Relaxed structures: MoReS4

In MoReS4, one S atom in 16 (site 6 of 8) was replaced by Cl or Br. All runs used one cell of 24 atoms, in which the atoms and the lattice relaxed.

MoReS4 (Pm), relaxed in HSE06+D3(BJ):
{"group": "Pm", "cell": {"a": 6.156, "b": 3.05, "c": 11.004, "beta": 104.63}, "sites": [["Mo", "1a", 0.0072, 0, 0.0042], ["Mo", "1b", 0.2476, 0.5, 0.2486], ["Re", "1a", 0.4821, 0, 0.4826], ["Re", "1b", 0.7739, 0.5, 0.7724], ["S", "1a", 0.3865, 0, 0.1226], ["S", "1a", 0.4667, 0, 0.7013], ["S", "1a", 0.858, 0, 0.6224], ["S", "1a", 0.9447, 0, 0.2089], ["S", "1b", 0.1522, 0.5, 0.8772], ["S", "1b", 0.1894, 0.5, 0.4563], ["S", "1b", 0.6315, 0.5, 0.367], ["S", "1b", 0.7002, 0.5, 0.9685]]}

Cl substituting for S (site 6 of 8) in MoReS4 (Pm), 1 in 16, relaxed in r2SCAN+D3(BJ):
24
Lattice="0 -6.2052 0 6.4144 0 -0.1075 3.3821 3.1026 10.7295" pbc="T T T"
Mo 6.386 -3.103 -0.058
Cl 4.3 0 1.241
S 4.412 -3.103 1.308
S 0.983 -3.103 2.247
S 0.957 0 2.207
Mo 5.648 -4.648 2.646
Mo 5.648 -1.558 2.646
S 3.612 -4.651 3.965
S 3.612 -1.554 3.965
S 6.724 -4.636 4.798
S 6.724 -1.569 4.798
Re 4.955 -3.103 5.108
Re 4.987 0 5.081
S 3.078 -3.103 6.694
S 3.099 0 6.661
S 5.753 -3.103 7.438
S 5.767 0 7.421
Re 4.083 -1.539 8.242
Re 4.083 1.539 8.242
S 8.484 -1.54 9.322
S 8.484 1.54 9.322
S 5.15 -1.553 10.321
S 5.15 1.553 10.321
Mo 9.779 -3.103 10.619

Cl substituting for S (site 6 of 8) in MoReS4 (Pm), 1 in 16, relaxed in rVV10:
24
Lattice="0 -6.2946 0 6.4555 0 -0.1253 3.3763 3.1473 10.871" pbc="T T T"
Mo 6.426 -3.147 -0.077
Cl 4.301 0 1.233
S 4.426 -3.147 1.314
S 0.971 0 2.235
S 1 -3.147 2.278
Mo 5.681 -4.715 2.671
Mo 5.681 -1.579 2.671
S 3.61 -4.718 4.004
S 3.61 -1.576 4.004
S 6.774 -4.702 4.855
S 6.774 -1.593 4.855
Re 5.008 0 5.14
Re 4.973 -3.147 5.171
S 3.081 0 6.742
S 3.059 -3.147 6.777
S 5.79 -3.147 7.538
S 5.804 0 7.52
Re 4.086 -1.56 8.35
Re 4.086 1.56 8.35
S 8.494 -1.561 9.424
S 8.494 1.561 9.424
S 5.173 -1.574 10.457
S 5.173 1.574 10.457
Mo 9.815 -3.147 10.734

Cl substituting for S (site 6 of 8) in MoReS4 (Pm), 1 in 16, relaxed in HSE06+D3(BJ):
24
Lattice="0 -6.1008 0 6.1873 0 -0.1416 3.2021 3.0504 10.5388" pbc="T T T"
Mo 6.15 -3.05 -0.088
Mo 6.159 0 -0.132
S 4.191 -3.05 1.247
Cl 4.116 0 1.205
S 0.989 -3.05 2.214
S 0.966 0 2.186
Mo 5.434 -4.565 2.571
Mo 5.434 -1.536 2.571
S 3.41 -4.571 3.855
S 3.41 -1.529 3.855
S 6.524 -4.558 4.687
S 6.524 -1.543 4.687
Re 4.755 -3.05 4.988
Re 4.783 0 4.962
S 2.893 -3.05 6.549
S 2.913 0 6.521
S 5.551 -3.05 7.29
S 5.56 0 7.273
Re 3.889 -1.515 8.096
Re 3.889 1.515 8.096
S 8.068 -1.515 9.118
S 8.068 1.515 9.118
S 4.95 -1.528 10.156
S 4.95 1.528 10.156

Br substituting for S (site 6 of 8) in MoReS4 (Pm), 1 in 16, relaxed in r2SCAN+D3(BJ):
24
Lattice="0 -6.2204 0 6.4704 0 -0.0852 3.4499 3.1102 10.7758" pbc="T T T"
Mo 6.441 -3.11 -0.037
Br 4.205 0 1.234
S 4.474 -3.11 1.342
S 0.992 -3.11 2.245
S 0.935 0 2.201
Mo 5.708 -4.648 2.685
Mo 5.708 -1.573 2.685
S 3.682 -4.657 4.021
S 3.682 -1.564 4.021
S 6.798 -4.648 4.834
S 6.798 -1.573 4.834
Re 5.062 0 5.12
Re 5.032 -3.11 5.156
S 3.152 -3.11 6.738
S 3.174 0 6.698
S 5.831 -3.11 7.485
S 5.846 0 7.458
Re 4.161 -1.539 8.28
Re 4.161 1.539 8.28
S 8.614 -1.537 9.374
S 8.614 1.537 9.374
S 5.216 -1.55 10.36
S 5.216 1.55 10.36
Mo 9.905 -3.11 10.668

Br substituting for S (site 6 of 8) in MoReS4 (Pm), 1 in 16, relaxed in rVV10:
24
Lattice="0 -6.3099 0 6.514 0 -0.1007 3.4492 3.1549 10.9161" pbc="T T T"
Mo 6.483 -3.155 -0.056
Br 4.205 0 1.231
S 4.491 -3.155 1.35
S 0.946 0 2.228
S 1.012 -3.155 2.275
Mo 5.745 -4.713 2.715
Mo 5.745 -1.597 2.715
S 3.682 -4.723 4.061
S 3.682 -1.587 4.061
S 6.854 -4.713 4.893
S 6.854 -1.597 4.893
Re 5.054 -3.155 5.221
Re 5.088 0 5.179
S 3.137 -3.155 6.822
S 3.16 0 6.777
S 5.873 -3.155 7.587
S 5.889 0 7.556
Re 4.168 -1.559 8.385
Re 4.168 1.559 8.385
S 8.63 -1.558 9.476
S 8.63 1.558 9.476
S 5.245 -1.57 10.494
S 5.245 1.57 10.494
Mo 9.949 -3.155 10.782

Br substituting for S (site 6 of 8) in MoReS4 (Pm), 1 in 16, relaxed in HSE06+D3(BJ):
24
Lattice="0 -6.1145 0 6.2343 0 -0.127 3.2518 3.0572 10.5741" pbc="T T T"
Mo 6.197 -3.057 -0.075
Br 4.026 0 1.19
S 4.243 -3.057 1.273
S 0.998 -3.057 2.214
S 0.946 0 2.183
Mo 5.485 -4.565 2.602
Mo 5.485 -1.549 2.602
S 3.466 -4.576 3.897
S 3.466 -1.538 3.897
S 6.583 -4.569 4.717
S 6.583 -1.546 4.717
Re 4.818 -3.057 5.026
Re 4.843 0 4.992
S 2.97 0 6.546
S 2.95 -3.057 6.581
S 5.611 -3.057 7.327
S 5.622 0 7.302
Re 3.947 -1.515 8.122
Re 3.947 1.515 8.122
S 8.171 -1.512 9.154
S 8.171 1.512 9.154
S 4.999 -1.522 10.183
S 4.999 1.522 10.183
Mo 9.463 -3.057 10.438
